Relaxed structures: Zr4AuGaN2

Films of Zr4AuGaN2 with (11-20) faces were cut to different thicknesses. Each has the bulk's composition, and bare surfaces. The in-plane lattice was held at the bulk's, and all atoms relaxed.

Zr4AuGaN2 (P-6m2), relaxed in PBEsol:
{"group": "P-6m2", "cell": {"a": 3.255, "c": 13.874}, "sites": [["Au", "1e", "2/3", "1/3", 0], ["Ga", "1b", 0, 0, 0.5], ["N", "2h", "1/3", "2/3", 0.2503], ["Zr", "2g", 0, 0, 0.1612], ["Zr", "2i", "2/3", "1/3", 0.3403]]}

The (11-20) surface of Zr4AuGaN2 (P-6m2), 4.9 Å film, relaxed in r2SCAN:
24
Lattice="13.9523 0 0 0 5.6929 0 0 0 16.2558" pbc="T T F"
Au 0 2.709 6.263
Zr 2.308 0.768 6.536
Zr 11.644 0.768 6.536
Zr 4.525 2.91 6.584
Zr 9.428 2.91 6.584
N 3.44 4.731 6.644
N 10.512 4.731 6.644
Ga 6.976 1.421 6.747
Au 0 0.157 8.128
N 3.368 1.822 8.128
N 10.584 1.822 8.128
Zr 2.061 3.761 8.128
Ga 6.976 3.791 8.128
Zr 11.892 3.761 8.128
Zr 4.795 5.653 8.128
Zr 9.157 5.653 8.128
Ga 6.976 1.421 9.509
N 3.44 4.731 9.612
N 10.512 4.731 9.612
Zr 2.308 0.768 9.72
Zr 11.644 0.768 9.72
Zr 4.525 2.91 9.672
Zr 9.428 2.91 9.672
Au 0 2.709 9.993

The (11-20) surface of Zr4AuGaN2 (P-6m2), 4.9 Å film, relaxed in PBEsol:
24
Lattice="13.875 0 0 0 5.6381 0 0 0 16.2558" pbc="T T F"
Au 0 2.71 6.297
Zr 2.275 0.765 6.559
Zr 11.6 0.765 6.559
Zr 4.507 2.883 6.608
Zr 9.368 2.883 6.608
N 3.412 4.682 6.642
N 10.463 4.682 6.642
Ga 6.937 1.37 6.756
Au 0 0.139 8.128
N 3.348 1.807 8.128
N 10.527 1.807 8.128
Zr 2.051 3.71 8.128
Zr 11.824 3.71 8.128
Ga 6.937 3.781 8.128
Zr 4.734 5.611 8.128
Zr 9.141 5.611 8.128
Ga 6.937 1.37 9.5
Zr 4.507 2.883 9.647
Zr 9.368 2.883 9.647
N 3.412 4.682 9.614
N 10.463 4.682 9.614
Zr 2.275 0.765 9.697
Zr 11.6 0.765 9.697
Au 0 2.71 9.959

The (11-20) surface of Zr4AuGaN2 (P-6m2), 6.5 Å film, relaxed in r2SCAN:
32
Lattice="13.9523 0 0 0 5.6929 0 0 0 17.8837" pbc="T T F"
Au 0 2.7 6.348
Zr 2.358 0.765 6.448
Zr 11.594 0.765 6.448
Zr 4.558 2.942 6.553
Zr 9.394 2.942 6.553
N 3.429 4.707 6.671
N 10.523 4.707 6.671
Ga 6.976 1.457 7.304
Au 0 0.009 7.739
Ga 6.976 3.99 7.806
N 3.338 1.835 8.074
N 10.614 1.835 8.074
Zr 2.071 3.743 8.16
Zr 11.882 3.743 8.16
Zr 4.685 5.651 8.214
Zr 9.267 5.651 8.214
Zr 2.071 0.896 9.724
Zr 11.882 0.896 9.724
Zr 4.685 2.804 9.669
Zr 9.267 2.804 9.669
N 3.338 4.681 9.809
N 10.614 4.681 9.809
Ga 6.976 1.143 10.078
Au 0 2.856 10.144
Ga 6.976 4.304 10.58
N 3.429 1.86 11.212
N 10.523 1.86 11.212
Zr 4.558 0.095 11.331
Zr 9.394 0.095 11.331
Zr 2.358 3.612 11.436
Zr 11.594 3.612 11.436
Au 0 5.546 11.535

The (11-20) surface of Zr4AuGaN2 (P-6m2), 6.5 Å film, relaxed in PBEsol:
32
Lattice="13.875 0 0 0 5.6381 0 0 0 17.8837" pbc="T T F"
Zr 2.352 0.765 6.479
Zr 11.523 0.765 6.479
Au 0 2.643 6.489
Zr 4.541 2.907 6.576
Zr 9.334 2.907 6.576
N 3.426 4.663 6.678
N 10.449 4.663 6.678
Ga 6.937 1.426 7.296
Au 0 5.627 7.734
Ga 6.937 3.955 7.824
N 3.344 1.827 8.084
N 10.531 1.827 8.084
Zr 2.089 3.716 8.177
Zr 11.786 3.716 8.177
Zr 4.662 5.608 8.219
Zr 9.213 5.608 8.219
Zr 2.089 0.897 9.706
Zr 11.786 0.897 9.706
Zr 4.662 2.789 9.665
Zr 9.213 2.789 9.665
N 3.344 4.646 9.8
N 10.531 4.646 9.8
Ga 6.937 1.136 10.06
Au 0 2.808 10.149
Ga 6.937 4.245 10.587
N 3.426 1.844 11.206
N 10.449 1.844 11.206
Zr 4.541 0.088 11.308
Zr 9.334 0.088 11.308
Zr 2.352 3.584 11.405
Zr 11.523 3.584 11.405
Au 0 5.462 11.394

The (11-20) surface of Zr4AuGaN2 (P-6m2), 8.1 Å film, relaxed in r2SCAN:
40
Lattice="13.9523 0 0 0 5.6929 0 0 0 19.5116" pbc="T T F"
Au 0 2.777 6.249
Zr 2.267 0.783 6.501
Zr 11.686 0.783 6.501
Zr 4.575 2.958 6.555
Zr 9.377 2.958 6.555
N 3.401 4.73 6.631
N 10.551 4.73 6.631
Ga 6.976 1.459 7.111
Ga 6.976 3.951 7.872
Au 0 0.108 8.052
N 3.399 1.903 8.057
N 10.554 1.903 8.057
Zr 2.089 3.747 8.114
Zr 11.863 3.747 8.114
Zr 4.698 5.683 8.09
Zr 9.255 5.683 8.09
Ga 6.976 0.441 9.756
Zr 2.291 0.927 9.756
Zr 11.661 0.927 9.756
Au 0 2.664 9.756
Zr 4.743 2.831 9.756
Zr 9.21 2.831 9.756
N 3.413 4.668 9.756
N 10.539 4.668 9.756
Zr 2.089 3.747 11.398
Zr 11.863 3.747 11.398
Zr 4.698 5.683 11.421
Zr 9.255 5.683 11.421
Au 0 0.108 11.459
N 3.399 1.903 11.455
N 10.554 1.903 11.455
Ga 6.976 3.951 11.639
Ga 6.976 1.459 12.401
N 3.401 4.73 12.88
N 10.551 4.73 12.88
Zr 2.267 0.783 13.01
Zr 11.686 0.783 13.01
Zr 4.575 2.958 12.956
Zr 9.377 2.958 12.956
Au 0 2.777 13.263

The (11-20) surface of Zr4AuGaN2 (P-6m2), 8.1 Å film, relaxed in PBEsol:
40
Lattice="13.875 0 0 0 5.6381 0 0 0 19.5116" pbc="T T F"
Au 0 2.764 6.351
Zr 2.248 0.782 6.547
Zr 11.627 0.782 6.547
Zr 4.554 2.929 6.583
Zr 9.321 2.929 6.583
N 3.394 4.688 6.634
N 10.481 4.688 6.634
Ga 6.937 1.388 7.06
Ga 6.937 3.896 7.917
Au 0 0.093 8.094
N 3.396 1.876 8.075
N 10.479 1.876 8.075
Zr 2.105 3.71 8.131
Zr 11.77 3.71 8.131
Zr 4.67 5.628 8.108
Zr 9.205 5.628 8.108
Ga 6.937 0.58 9.756
Zr 2.284 0.917 9.756
Zr 11.591 0.917 9.756
Au 0 2.644 9.756
Zr 4.704 2.794 9.756
Zr 9.171 2.794 9.756
N 3.417 4.63 9.756
N 10.458 4.63 9.756
Au 0 0.093 11.417
N 3.396 1.876 11.436
N 10.479 1.876 11.436
Zr 2.105 3.71 11.38
Zr 11.77 3.71 11.38
Zr 4.67 5.628 11.404
Zr 9.205 5.628 11.404
Ga 6.937 3.896 11.595
Ga 6.937 1.388 12.452
Zr 4.554 2.929 12.929
Zr 9.321 2.929 12.929
N 3.394 4.688 12.878
N 10.481 4.688 12.878
Zr 2.248 0.782 12.964
Zr 11.627 0.782 12.964
Au 0 2.764 13.161
